Relaxed structures: Ni3Cu3Sn2

The amount of Ag in Ni3Cu3Sn2 was varied, by putting it in place of one Cu atom in cells of 24 and 16 atoms. In each cell the atoms and the lattice relaxed.

Ag substituting for Cu in Ni3Cu3Sn2 (P-6m2), 11.1% Ag, relaxed in PBEsol (VASP):
24
Lattice="2.7013 4.6788 -4.2522 2.6606 -4.6562 -4.2531 -5.3627 -0.0239 -4.2531" pbc="T T T"
Ni -1.321 -2.371 -8.502
Ni -2.668 0.039 -8.502
Sn 0.001 -0.002 -8.506
Ni 2.661 0.034 -8.472
Ni -1.368 2.29 -8.509
Sn -2.63 4.623 -8.446
Ag 1.268 -3.852 -6.379
Cu -1.313 -3.832 -6.361
Sn -2.702 -1.56 -6.379
Cu -0.04 -1.627 -6.398
Sn 2.693 -1.495 -6.367
Cu -3.923 0.826 -6.384
Cu -1.439 0.806 -6.383
Cu 1.457 0.861 -6.391
Cu 3.944 0.865 -6.375
Cu -2.679 2.962 -6.367
Cu 2.685 3.006 -6.374
Sn -0.02 3.07 -6.391
Ni -1.309 -2.351 -4.257
Ni -2.698 0.002 -4.291
Sn 0.043 -0.012 -4.312
Ni -1.36 2.333 -4.286
Ni 1.376 2.324 -4.252
Ni 1.31 -2.321 -4.215

Ag substituting for Cu in Ni3Cu3Sn2 (P-6m2), 16.7% Ag, relaxed in PBEsol (VASP):
16
Lattice="5.3627 0.0431 0 -2.644 4.6658 0 0 0 8.5446" pbc="T T T"
Ni 1.394 2.335 0.005
Cu 1.383 0.864 2.136
Ag 3.961 0.853 2.136
Sn -0.012 3.146 2.136
Cu 2.662 3.079 2.136
Ni 2.673 0.042 4.318
Ni 1.394 2.335 4.267
Ni 4.019 2.373 4.318
Sn -2.608 4.645 4.345
Cu 1.466 0.873 6.408
Cu 3.946 0.861 6.408
Cu 2.696 3.003 6.408
Sn 0.03 3.122 6.408
Ni 2.673 0.042 8.499
Ni 4.019 2.373 8.499
Sn -2.608 4.645 8.472
